Relaxed structures: BaTiSi3O9

One point defect at a time was put into BaTiSi3O9: Ba interstitial; Li interstitial. The perfect cell has 28 atoms. Its lattice was held, and the atoms relaxed.

A neutral Ba interstitial in BaTiSi3O9 (P-6c2), 28-atom cell, spin-polarized, relaxed in PBEsol (Quantum ESPRESSO) (doubtful):
{"group": "P312", "cell": {"a": 6.641, "c": 9.825}, "sites": [["Ba", "1c", "1/3", "2/3", 0], ["Ba", "1d", "1/3", "2/3", 0.5], ["Ba", "1f", "2/3", "1/3", 0.5], ["O", "6l", 0.0054, 0.2632, 0.3884], ["O", "6l", 0.0254, 0.2616, 0.1096], ["O", "6l", 0.4681, 0.0834, 0.7518], ["Si", "6l", 0.3752, 0.1029, 0.2423], ["Ti", "1a", 0, 0, 0], ["Ti", "1b", 0, 0, 0.5]]}

A neutral Li interstitial in BaTiSi3O9 (P-6c2), 28-atom cell, spin-polarized, relaxed in r2SCAN (VASP):
29
Lattice="3.3271 0 5.7628 -6.6543 0 0 0 -9.8085 0" pbc="T T T"
Ba -0.059 -9.764 0.007
Si -3.846 -7.408 0.244
Si -2.865 -2.437 0.276
O -2.304 -7.468 0.778
O -4.423 -2.405 0.792
O -4.829 -7.353 1.568
O -1.932 -2.371 1.64
Li -2.063 -4.482 1.949
Si -1.651 -7.368 2.287
O -0.929 -5.93 2.3
Si -5.097 -2.403 2.299
O -0.701 -8.644 2.427
O 0.73 -3.771 2.404
O 0.644 -1.087 2.381
Si -4.517 -7.373 3.181
Si -2.241 -2.339 3.252
O -2.88 -7.441 3.364
O -3.876 -2.335 3.394
Ti -0.019 -9.791 3.842
O -1.758 -3.775 3.795
O 1.583 -8.701 3.905
O 1.713 -6.006 3.888
Ti 0.047 -4.897 3.868
O -1.679 -1.035 3.959
O -0.898 -8.752 5.224
O -0.849 -6.08 5.172
O 0.838 -1.159 5.155
O 0.872 -3.886 5.471
Ba -3.193 -4.995 5.659

A neutral Li interstitial in BaTiSi3O9 (P-6c2), 28-atom cell, spin-polarized, relaxed in PBEsol (Quantum ESPRESSO):
29
Lattice="3.3204 0 5.7512 -6.6409 0 0 0 -9.825 0" pbc="T T T"
Ba -0.052 -9.779 0.006
Si -3.841 -7.401 0.23
Si -2.857 -2.45 0.266
O -2.288 -7.415 0.76
O -4.422 -2.44 0.782
O -4.836 -7.327 1.551
O -1.917 -2.468 1.638
Li -2.074 -4.521 2.006
Si -1.636 -7.368 2.28
O -0.883 -5.93 2.308
Si -5.09 -2.422 2.298
O -0.708 -8.665 2.399
O 0.704 -3.793 2.394
O 0.646 -1.094 2.374
Si -4.516 -7.371 3.169
Si -2.228 -2.364 3.258
O -2.872 -7.382 3.364
O -3.871 -2.394 3.405
Ti -0.01 -9.807 3.839
O -1.729 -3.803 3.824
O 1.603 -8.709 3.9
O 1.669 -5.999 3.881
Ti 0.048 -4.903 3.857
O -1.688 -1.043 3.956
O -0.863 -6.069 5.136
O -0.902 -8.757 5.213
O 0.862 -1.145 5.178
O 0.86 -3.89 5.386
Ba -3.2 -5.003 5.657
